Tetragonal Cr12Ga2Sn from first principles

Cr12Ga2Sn was derived from Cr4Al (I4/m) by replacing Al by Sn, then replacing 66.7% of the Sn by Ga in an ordered pattern.

We optimised the atoms and lattice with plane-wave r2SCAN in our DFT code, keeping the symmetry. For comparison we relaxed it with the hybrid HSE06 (our DFT code) and PBEsol (our DFT code).

Computing times, on virtual CPUs of a shared AMD EPYC server
Method | k-points | One run
r2SCAN (our DFT code) | 6×6×6 | 72 s on 1 CPU
r2SCAN (VASP) | 6×6×6 | not given
PBEsol (our DFT code) | 6×6×6 | 53 s on 1 CPU
OFR2 (VASP) | 6×6×6 | not given
HSE06 (our DFT code) | 6×6×6 | 66 s on 8 CPUs
One run is the wall time to compute the 15-atom cell from scratch, at fixed geometry with those k-points, plus any analysis of its bands, orbitals and charges, which differs between methods.

The properties listed below are for a state with no moment on Cr. HSE06 tends to make a metal's bands too wide and its moments too large, so a GGA is often nearer to measurement. The density of states is a broadened average over interpolated bands, and can be 20% or more from the value at the Fermi level itself.

The crystal is tetragonal (I4/m). Its primitive cell in extended XYZ format, in Å:
15
Lattice="-3.2335 3.2335 -4.3742 3.2335 -3.2335 -4.3742 -3.2335 -3.2335 -4.3742" pbc="T T T"
Ga 0 0 -8.734
Ga 0 0 -5.847
Sn 0 0 -2.916
Cr -0.73 -2.052 -4.393
Cr -0.676 -2.006 -7.29
Cr -3.964 1.182 -5.813
Cr 0.676 -4.462 -7.29
Cr -2.503 -1.182 -5.813
Cr -2.503 -1.182 -8.767
Cr -2.052 0.73 -4.393
Cr -2.006 0.676 -7.29
Cr 1.182 -2.503 -5.813
Cr -4.462 -0.676 -7.29
Cr -1.182 -3.964 -5.813
Cr -1.182 -3.964 -8.767

Formation energy (eV/atom): r2SCAN gives 0.268, HSE06 gives 0.876, PBEsol gives 0.046
Volume per atom (Å³): r2SCAN gives 12.20, HSE06 gives 12.04, PBEsol gives 12.02
Bulk modulus (GPa): PBEsol gives 237
Density of states within 0.4 eV of E_F (states/eV per atom): r2SCAN gives 0.61, HSE06 gives 0.39, PBEsol gives 0.68

It has no band gap in r2SCAN, and the states at the Fermi level are mainly Cr d. It has none in HSE06 either. The machine-learned potential MACE-MPA-0 disagrees on the bulk modulus, giving 165 GPa.

At 0 K, PBEsol finds no imaginary vibration at the zone centre. In r2SCAN it is unstable against its elements.